Relaxed structures: Ca2CuN2

One point defect at a time was put into Ca2CuN2: Ca vacancy; Cu-on-Ca antisite; Cu interstitial. The perfect cell has 25 atoms. Its lattice was held, and the atoms relaxed.

Ca2CuN2 (I4/mmm), relaxed in PBEsol:
{"group": "I4/mmm", "cell": {"a": 3.502, "c": 12.205}, "sites": [["Ca", "4e", 0, 0, 0.3439], ["Cu", "2a", 0, 0, 0], ["N", "4e", 0, 0, 0.1466]]}

A neutral Ca vacancy in Ca2CuN2 (I4/mmm), 25-atom cell, relaxed in r2SCAN:
{"group": "I4", "cell": {"a": 7.896, "c": 12.282}, "sites": [["Ca", "2a", 0, 0, 0.8468], ["Ca", "8c", 0.0977, 0.2949, 0.3617], ["Ca", "8c", 0.1131, 0.3, 0.0446], ["Cu", "2a", 0, 0, 0.1876], ["Cu", "8c", 0.1016, 0.3098, 0.7013], ["N", "2a", 0, 0, 0.0437], ["N", "2a", 0, 0, 0.3295], ["N", "8c", 0.1031, 0.3024, 0.8461], ["N", "8c", 0.1041, 0.3246, 0.5584]]}

A neutral Ca vacancy in Ca2CuN2 (I4/mmm), 25-atom cell, relaxed in PBEsol:
{"group": "I4", "cell": {"a": 7.832, "c": 12.205}, "sites": [["Ca", "2a", 0, 0, 0.8466], ["Ca", "8c", 0.0979, 0.295, 0.3614], ["Ca", "8c", 0.1131, 0.2998, 0.0448], ["Cu", "2a", 0, 0, 0.1877], ["Cu", "8c", 0.1014, 0.3104, 0.7014], ["N", "2a", 0, 0, 0.0428], ["N", "2a", 0, 0, 0.3304], ["N", "8c", 0.103, 0.3023, 0.8469], ["N", "8c", 0.1041, 0.325, 0.5576]]}

A neutral Cu-on-Ca antisite in Ca2CuN2 (I4/mmm), 25-atom cell, relaxed in r2SCAN:
{"group": "I4", "cell": {"a": 7.896, "c": 12.282}, "sites": [["Ca", "2a", 0, 0, 0.8533], ["Ca", "8c", 0.0956, 0.2921, 0.3576], ["Ca", "8c", 0.11, 0.3016, 0.0432], ["Cu", "2a", 0, 0, 0.1913], ["Cu", "2a", 0, 0, 0.5498], ["Cu", "8c", 0.0925, 0.2872, 0.7015], ["N", "2a", 0, 0, 0.0468], ["N", "2a", 0, 0, 0.3345], ["N", "8c", 0.0861, 0.2641, 0.5559], ["N", "8c", 0.0976, 0.3022, 0.848]]}

A neutral Cu-on-Ca antisite in Ca2CuN2 (I4/mmm), 25-atom cell, relaxed in PBEsol:
{"group": "I4", "cell": {"a": 7.832, "c": 12.205}, "sites": [["Ca", "2a", 0, 0, 0.8531], ["Ca", "8c", 0.0958, 0.2922, 0.3575], ["Ca", "8c", 0.1094, 0.3016, 0.0435], ["Cu", "2a", 0, 0, 0.192], ["Cu", "2a", 0, 0, 0.5473], ["Cu", "8c", 0.0925, 0.2864, 0.7014], ["N", "2a", 0, 0, 0.0466], ["N", "2a", 0, 0, 0.3363], ["N", "8c", 0.086, 0.2632, 0.5551], ["N", "8c", 0.0975, 0.3022, 0.8486]]}

A neutral Cu interstitial in Ca2CuN2 (I4/mmm), 25-atom cell, relaxed in r2SCAN:
26
Lattice="3.5314 7.0628 0 -7.0628 3.5314 0 1.7657 -5.2971 6.1412" pbc="T T T"
Cu -0.184 3.477 0.095
Cu -3.348 6.982 0.095
N -3.551 3.492 1.708
N 0.019 6.967 1.708
N 0 -0.068 1.775
Ca 1.706 1.738 1.809
Ca -1.766 5.229 1.847
Ca 1.825 5.189 1.809
Ca -5.247 1.723 1.941
Ca -1.816 1.673 1.941
N -0.093 3.459 1.871
N -3.438 6.999 1.871
Ca -3.478 -0.463 3.982
Ca -3.585 3.858 3.982
Ca 0 -0.068 4.17
Ca -0.022 3.424 4.221
Ca 3.553 3.503 4.221
N -1.683 -1.894 4.257
N 1.683 1.758 4.257
N -1.766 5.229 4.312
N 1.796 -1.786 4.41
N -1.796 1.65 4.41
Cu -3.531 1.698 5.125
Cu -1.72 -1.854 6.061
Cu 1.72 1.718 6.061
Cu -1.766 5.229 6.118

A neutral Cu interstitial in Ca2CuN2 (I4/mmm), 25-atom cell, relaxed in PBEsol:
26
Lattice="3.5024 7.0047 0 -7.0047 3.5024 0 1.7512 -5.2535 6.1026" pbc="T T T"
Cu -0.204 3.448 0.1
Cu -3.298 6.925 0.1
N -3.523 3.463 1.7
N 0.02 6.909 1.7
N 0 -0.067 1.77
Ca 1.693 1.728 1.789
Ca 1.81 5.142 1.789
Ca -1.751 5.186 1.836
Ca -5.203 1.709 1.933
Ca -1.801 1.658 1.933
N -0.097 3.432 1.875
N -3.405 6.94 1.875
Ca -3.445 -0.465 3.953
Ca -3.56 3.833 3.953
Ca 0 -0.067 4.144
N -1.666 -1.882 4.217
N 1.666 1.747 4.217
Ca -0.023 3.396 4.2
Ca 3.525 3.474 4.2
N -1.751 5.186 4.279
N 1.769 -1.769 4.384
N -1.769 1.634 4.384
Cu -3.502 1.684 5.086
Cu -1.703 -1.841 6.018
Cu 1.703 1.707 6.018
Cu -1.751 5.186 6.08
